ZrNb2W (P4/mmm)

ZrNb2W was modelled from ZrTi2W (P4/mmm) by replacing Ti by Nb.

How was it computed?
Structure relaxed by PBEsol in our DFT code. Relaxed separately: the machine-learned potential PET-OMat-S.

Computing times, on virtual CPUs of a shared AMD EPYC server
Method | k-points | One run
PBEsol (our DFT code) | 12×12×6 | 27 s on 1 CPU
r2SCAN (our DFT code) | 12×12×6 | 42 s on 1 CPU
MS-PBEl (VASP) | 12×12×6 | not given
HSE06 (our DFT code) | 10×10×5 | 39 s on 4 CPUs
HISS (our DFT code) | 10×10×5 | 34 s on 4 CPUs
PET-OMat-S | n/a | under 1 s on 1 CPU
PBEsol+DMFT (w2dynamics) | 16×16×8 | not given
One run is the wall time to compute the 4-atom cell from scratch, at fixed geometry with those k-points, plus any analysis of its bands, orbitals and charges, which differs between methods. DMFT's k-points and times are for primitive cells, which can have fewer atoms, and one run covers its bands and all the iterations of its loop.

The plasma energy is the unscreened one, from the bands' slopes on the Fermi surface, which was sampled on a fine grid of its own, and not on the k-mesh. It is not the plasmon's energy, which is shifted by transitions between bands. Among metals that have been measured, Drude fits to optical data mostly come within 10% of such values for simple and noble metals. They are up to about 40% lower for transition metals and their compounds, and lower still for strongly correlated ones. The mean over directions is a root mean square. Spin-orbit coupling can matter with W: in tests on metals with 5d elements, it lowered the plasma energy by 5% typically and 17% at most. The resistivity is only the part that phonons cause in a perfect, ordered crystal, by the Boltzmann equation with harmonic phonons and no thermal expansion. In tests, half of 74 compounds measured 1.1 to 2 times r2SCAN's value, or 1.2 to 2.1 times PBEsol's, in part from their defects. A quarter measured more, carbides often several times as much, and a few about a third less than was computed. Spin-orbit coupling is left out, and can matter with W: in tests with Ta, W, Re, Ir and Pt, leaving it out put the resistivity 4 to 36% low. With a mean free path under about 3 nm a real metal's resistivity begins to saturate. That is left out, and may be why PBEsol puts titanium's and vanadium's about 25% high. The mean over directions is the inverse of the mean conductivity, and is near a polycrystal's value.

Where are the atoms?
The crystal is tetragonal (P4/mmm). Its primitive cell in extended XYZ format, in Å:
4
Lattice="3.2387 0 0 0 3.2387 0 0 0 6.8643" pbc="T T T"
Nb 1.619 1.619 1.88
Nb 1.619 1.619 4.984
Zr 0 0 0
W 0 0 3.432

What does the calculation predict?
Method | Formation energy (eV/atom) | Volume per atom (Å³) | Resistivity from phonons at 300 K (mean over directions), in μΩ cm | Drude plasma energy (mean over directions), in eV
PBEsol | 0.041 | 18.00 | 27.0 | 6.42
PET-OMat-S | 0.052 | 18.86 | n/a | n/a

It has no band gap in PBEsol, and the states at the Fermi level are mainly Nb d and Zr d. It has none in HSE06 or HISS either. Dynamical mean-field theory (PBEsol+DMFT in w2dynamics; U = 3 eV and J = 0.48 eV on Nb d) describes the paramagnet at 600 K. Such results depend on U and J. The paramagnet is a Fermi liquid. It has a mass enhancement of 1.1 and no large unscreened d moment.

What is known of its stability?
At 0 K, PBEsol finds no imaginary vibration in a supercell of 128 atoms. In PBEsol it is unstable against its elements.